Crystal record: Hf2AgPdCu2 (I4/mmm)

Hf2AgPdCu2 was derived from HfPdCu (P4/mmm) by replacing 50% of the Pd by Ag in an ordered pattern.

The geometry is from PBEsol (our DFT code, 420 eV cutoff) under symmetry constraints. Values from the hybrid HSE06 (our DFT code), the machine-learned potential MACE-MPA-0 and optPBE-vdW (VASP) follow a separate relaxation.

Computing times, on virtual CPUs of a shared AMD EPYC server
Method | k-points | One run
PBEsol (our DFT code) | 7×7×7 | 68 s on 1 CPU
optPBE-vdW (VASP) | 7×7×7 | not given
r2SCAN (our DFT code) | 7×7×7 | 64 s on 1 CPU
HSE06 (our DFT code) | 7×7×7 | 55 s on 16 CPUs
MACE-MPA-0 | n/a | under 1 s on 1 CPU
One run is the wall time to compute the 12-atom cell from scratch, at fixed geometry with those k-points, plus any analysis of its bands, orbitals and charges, which differs between methods.

HSE06 tends to make a metal's bands too wide and its moments too large, so a GGA is often nearer to measurement. optPBE-vdW is a nonlocal van der Waals functional whose exchange was fitted to molecular dimers. The density of states is a broadened average over interpolated bands, and can be 20% or more from the value at the Fermi level itself.

The crystal is tetragonal (I4/mmm). Its primitive cell in fractional coordinates:
a, b, c = 4.76, 4.76, 9.094 Å; α, β, γ = 105.17°, 105.17°, 90°
Cu 0.0816 0.5816 0.1633
Cu 0.5816 0.0816 0.1633
Cu 0.4184 0.9184 0.8367
Cu 0.9184 0.4184 0.8367
Ag 0.1595 0.1595 0.3189
Ag 0.8405 0.8405 0.6811
Pd 0.6655 0.6655 0.331
Pd 0.3345 0.3345 0.669
Hf 0 0 0
Hf 0.5 0.5 0
Hf 0.25 0.75 0.5
Hf 0.75 0.25 0.5

At 0 K, PBEsol finds no imaginary vibration at the zone centre. Its PBEsol energy of mixing from HfPdCu and HfAgCu in the P4/mmm structure is −20 meV/atom.

Property | Method and value
Formation energy (eV/atom) | PBEsol gives −0.317, HSE06 gives −0.326, MACE-MPA-0 gives −0.301, optPBE-vdW gives −0.306
Volume per atom (Å³) | PBEsol gives 15.95, HSE06 gives 16.50, MACE-MPA-0 gives 16.65, optPBE-vdW gives 16.74
Bulk modulus (GPa) | PBEsol gives 157, MACE-MPA-0 gives 134
Density of states within 0.4 eV of E_F (states/eV per atom) | PBEsol gives 0.39, HSE06 gives 0.30, optPBE-vdW gives 0.42
Shear modulus (GPa) | PBEsol gives 55, MACE-MPA-0 gives 51
Debye temperature from elasticity (K) | PBEsol gives 284, MACE-MPA-0 gives 274

It has no band gap in PBEsol. It has none in HSE06 either.